Relaxed structures: YVO4

In YVO4, one V atom in 6 was replaced by Ru, Ta or W. All runs used one cell of 36 atoms, in which the atoms and the lattice relaxed.

Ru substituting for V in YVO4 (I41/amd), 1 in 6, spin-polarized, relaxed in r2SCAN (VASP):
{"group": "I-4m2", "cell": {"a": 7.141, "c": 19.012}, "sites": [["O", "8i", 0, 0.1836, 0.2754], ["O", "8i", 0, 0.1839, 0.6086], ["O", "8i", 0, 0.1842, 0.9426], ["O", "8i", 0, 0.3136, 0.8146], ["O", "8i", 0, 0.3156, 0.4738], ["O", "8i", 0, 0.3161, 0.1416], ["Ru", "2d", 0, 0.5, 0.75], ["V", "2a", 0, 0, 0], ["V", "4e", 0, 0, 0.3337], ["V", "4f", 0, 0.5, 0.084], ["Y", "2b", 0, 0, 0.5], ["Y", "2c", 0, 0.5, 0.25], ["Y", "4e", 0, 0, 0.166], ["Y", "4f", 0, 0.5, 0.5808]]}

Ru substituting for V in YVO4 (I41/amd), 1 in 6, spin-polarized, relaxed in PBEsol (VASP):
{"group": "I-4m2", "cell": {"a": 7.12, "c": 18.854}, "sites": [["O", "8i", 0, 0.1844, 0.3921], ["O", "8i", 0, 0.1849, 0.7241], ["O", "8i", 0, 0.1865, 0.065], ["O", "8i", 0, 0.3155, 0.1921], ["O", "8i", 0, 0.3156, 0.8581], ["O", "8i", 0, 0.316, 0.525], ["Ru", "2a", 0, 0, 0], ["V", "2c", 0, 0.5, 0.25], ["V", "4e", 0, 0, 0.3341], ["V", "4f", 0, 0.5, 0.5837], ["Y", "2b", 0, 0, 0.5], ["Y", "2d", 0, 0.5, 0.75], ["Y", "4e", 0, 0, 0.1695], ["Y", "4f", 0, 0.5, 0.0837]]}

Ta substituting for V in YVO4 (I41/amd), 1 in 6, relaxed in r2SCAN (VASP):
{"group": "I-4m2", "cell": {"a": 7.153, "c": 19.089}, "sites": [["O", "8i", 0, 0.1841, 0.2759], ["O", "8i", 0, 0.1845, 0.609], ["O", "8i", 0, 0.1849, 0.9435], ["O", "8i", 0, 0.3067, 0.8137], ["O", "8i", 0, 0.3155, 0.4737], ["O", "8i", 0, 0.3166, 0.1414], ["Ta", "2d", 0, 0.5, 0.75], ["V", "2a", 0, 0, 0], ["V", "4e", 0, 0, 0.3335], ["V", "4f", 0, 0.5, 0.0839], ["Y", "2b", 0, 0, 0.5], ["Y", "2c", 0, 0.5, 0.25], ["Y", "4e", 0, 0, 0.1642], ["Y", "4f", 0, 0.5, 0.5802]]}

Ta substituting for V in YVO4 (I41/amd), 1 in 6, relaxed in PBEsol (VASP):
{"group": "I-4m2", "cell": {"a": 7.131, "c": 18.937}, "sites": [["O", "8i", 0, 0.1846, 0.2755], ["O", "8i", 0, 0.1849, 0.6086], ["O", "8i", 0, 0.1854, 0.9431], ["O", "8i", 0, 0.3063, 0.8142], ["O", "8i", 0, 0.3151, 0.4741], ["O", "8i", 0, 0.3162, 0.1418], ["Ta", "2d", 0, 0.5, 0.75], ["V", "2a", 0, 0, 0], ["V", "4e", 0, 0, 0.3334], ["V", "4f", 0, 0.5, 0.084], ["Y", "2b", 0, 0, 0.5], ["Y", "2c", 0, 0.5, 0.25], ["Y", "4e", 0, 0, 0.1642], ["Y", "4f", 0, 0.5, 0.5801]]}

W substituting for V in YVO4 (I41/amd), 1 in 6, relaxed in r2SCAN (VASP) (doubtful: two programs disagree under PBEsol):
{"group": "I-4m2", "cell": {"a": 7.147, "c": 19.081}, "sites": [["O", "8i", 0, 0.1843, 0.7237], ["O", "8i", 0, 0.1846, 0.3925], ["O", "8i", 0, 0.1906, 0.0603], ["O", "8i", 0, 0.3127, 0.8595], ["O", "8i", 0, 0.316, 0.1918], ["O", "8i", 0, 0.3168, 0.5247], ["V", "2c", 0, 0.5, 0.25], ["V", "4e", 0, 0, 0.335], ["V", "4f", 0, 0.5, 0.5833], ["W", "2a", 0, 0, 0], ["Y", "2b", 0, 0, 0.5], ["Y", "2d", 0, 0.5, 0.75], ["Y", "4e", 0, 0, 0.1738], ["Y", "4f", 0, 0.5, 0.0856]]}

W substituting for V in YVO4 (I41/amd), 1 in 6, relaxed in PBEsol (VASP) (doubtful: two programs disagree under PBEsol):
{"group": "I-4m2", "cell": {"a": 7.125, "c": 18.924}, "sites": [["O", "8i", 0, 0.1836, 0.2743], ["O", "8i", 0, 0.1844, 0.9414], ["O", "8i", 0, 0.1877, 0.6091], ["O", "8i", 0, 0.3088, 0.8109], ["O", "8i", 0, 0.315, 0.1428], ["O", "8i", 0, 0.3152, 0.474], ["V", "2a", 0, 0, 0], ["V", "4e", 0, 0, 0.3333], ["V", "4f", 0, 0.5, 0.085], ["W", "2d", 0, 0.5, 0.75], ["Y", "2b", 0, 0, 0.5], ["Y", "2c", 0, 0.5, 0.25], ["Y", "4e", 0, 0, 0.1645], ["Y", "4f", 0, 0.5, 0.5764]]}
